Fe6Sn4C (P63/mmc)

The starting structure is that of Rh6BSn4 (P63/mmc), with Rh replaced by Fe, and B replaced by C.

VASP relaxed the atoms and the lattice in PBE, with PBE PAW potentials (C, Fe_pv, Sn_d), a 520 eV cutoff, Gaussian smearing of 0.1 eV and 6×6×2 k-points along the computed cell's own vectors. The spins are collinear and spin–orbit coupling is left out, so no moment has an orbital part. An atom's moment is the part within a sphere round it, so the atoms' moments needn't add up to the cell's. In a test, such moments on V to Ni lay typically 0.2 to 0.4 μB from measured ordered moments. In a test, a search of spin orders like the one below ended with antiparallel spins for three in four known antiferromagnets, and with parallel ones for seven in eight ferromagnets.

Computing times, on virtual CPUs of a shared Intel Xeon server
Method | k-points | Work | Runs | Total CPU time
PBE (VASP) | 6×6×2 | 1 cell of 22 atoms, relaxed | 8 | 8.8 h
A total includes any relaxation, mostly from another method's geometry, and further runs for band edges, spin states, other properties or references, whose cells and meshes can differ.

The PBE formation energy is against the pure elements, each relaxed by the same method, and has no fitted corrections. In a test on known compounds, such values lay typically 0.05 eV per atom from measured enthalpies, and over 0.18 in one case of ten. It doesn't show whether the crystal is stable against other compounds.

Net spin moment of the 22-atom cell: PBE gives 0.00 μB
Formation energy: PBE gives 0.011 eV/atom
Volume: PBE gives 14.95 Å³ per atom

In PBE the state given has antiparallel spins that cancel, and no gap or one of under 0.1 eV. Its spins started with sizes of 3 μB on Fe. The crystal was first relaxed from a start with parallel spins, and two other patterns of signs were then tried at that geometry. The lower lay 22 meV per atom of Fe below the first state, so it was relaxed in its turn and is the one given. The first had parallel spins, with a net moment of 16.52 μB for this cell. An order that wasn't tried may lie lower. The relaxation kept the symmetry of the atoms and their starting spins. Any distortions of under 0.02 Å were then averaged out.

The crystal is hexagonal (P63/mmc). Its 22-atom cell in POSCAR format:
Fe6Sn4C
1.0
5.3388 0 0
-2.6694 4.6235 0
0 0 13.3208
C Fe Sn
2 12 8
Direct
0 0 0
0 0 0.5
0.1684 0.8316 0.9165
0.1684 0.3367 0.9165
0.6633 0.8316 0.9165
0.3367 0.1684 0.4165
0.8316 0.1684 0.0835
0.8316 0.1684 0.4165
0.1684 0.8316 0.5835
0.3367 0.1684 0.0835
0.8316 0.6633 0.0835
0.1684 0.3367 0.5835
0.6633 0.8316 0.5835
0.8316 0.6633 0.4165
0 0 0.25
0 0 0.75
0.6667 0.3333 0.25
0.3333 0.6667 0.75
0.6667 0.3333 0.9114
0.3333 0.6667 0.4114
0.3333 0.6667 0.0886
0.6667 0.3333 0.5886

Spin moments in μB, in the same order of atoms:
PBE: −0.12 0.12 1.51 1.51 1.51 −1.51 1.51 −1.51 −1.51 1.51 1.51 −1.51 −1.51 −1.51 0.00 0.00 0.00 0.00 −0.13 0.13 −0.13 0.13